BaCa3Ag4Sn4 (C2)

This crystal was derived from BaAgSn (Imm2) by replacing 75% of the Ba by Ca in an ordered pattern.

The geometry is from r2SCAN (our DFT code, 500 eV cutoff) under symmetry constraints. Single-point runs followed with MS2 (VASP). Values from PBEsol (our DFT code) and the machine-learned potential MACE-MPA-0 follow a separate relaxation.

Computing times, on virtual CPUs of a shared AMD EPYC server
Method | k-points | One run
r2SCAN (our DFT code) | 5×5×4 | 3.6 min on 1 CPU
PBEsol (our DFT code) | 5×5×4 | 2.2 min on 1 CPU
MS2 (VASP) | 5×5×4 | not given
MACE-MPA-0 | n/a | under 1 s on 1 CPU
One run is the wall time to compute the 12-atom cell from scratch, at fixed geometry with those k-points, plus any analysis of its bands, orbitals and charges, which differs between methods.

The density of states is a broadened average over interpolated bands, and can be 20% or more from the value at the Fermi level itself.

The crystal is monoclinic (C2). Its primitive cell in extended XYZ format, in Å:
12
Lattice="-2.4407 3.8212 4.2079 2.4407 -3.8212 4.2079 4.8738 7.6377 0" pbc="T T T"
Ag -0.039 1.665 5.248
Ag 2.457 5.617 1.084
Ag 2.475 2.154 1.04
Ag 4.854 5.84 5.292
Sn -0.022 2.266 2.499
Sn 2.462 6.108 6.694
Sn 2.459 1.553 6.707
Sn 4.849 5.349 2.486
Ca 4.871 7.616 8.324
Ca 2.44 3.841 4.116
Ca 2.435 7.639 3.655
Ba 2.439 -0.001 3.579

At 0 K, r2SCAN finds no imaginary vibration at the zone centre. Its r2SCAN energy of mixing from BaAgSn and CaAgSn in the Imm2 structure is +19 meV/atom.

Property | r2SCAN | PBEsol | MACE-MPA-0 | MS2
Formation energy (eV/atom) | −0.550 | −0.545 | −0.520 | n/a
Volume per atom (Å³) | 26.13 | 25.10 | 26.70 | n/a
Bulk modulus (GPa) | n/a | 53 | 38 | n/a
Density of states within 0.4 eV of E_F (states/eV per atom) | 0.29 | 0.34 | n/a | 0.33
Shear modulus (GPa) | n/a | 28 | 21 | n/a
Debye temperature from elasticity (K) | n/a | 235 | 208 | n/a

It has no band gap in r2SCAN.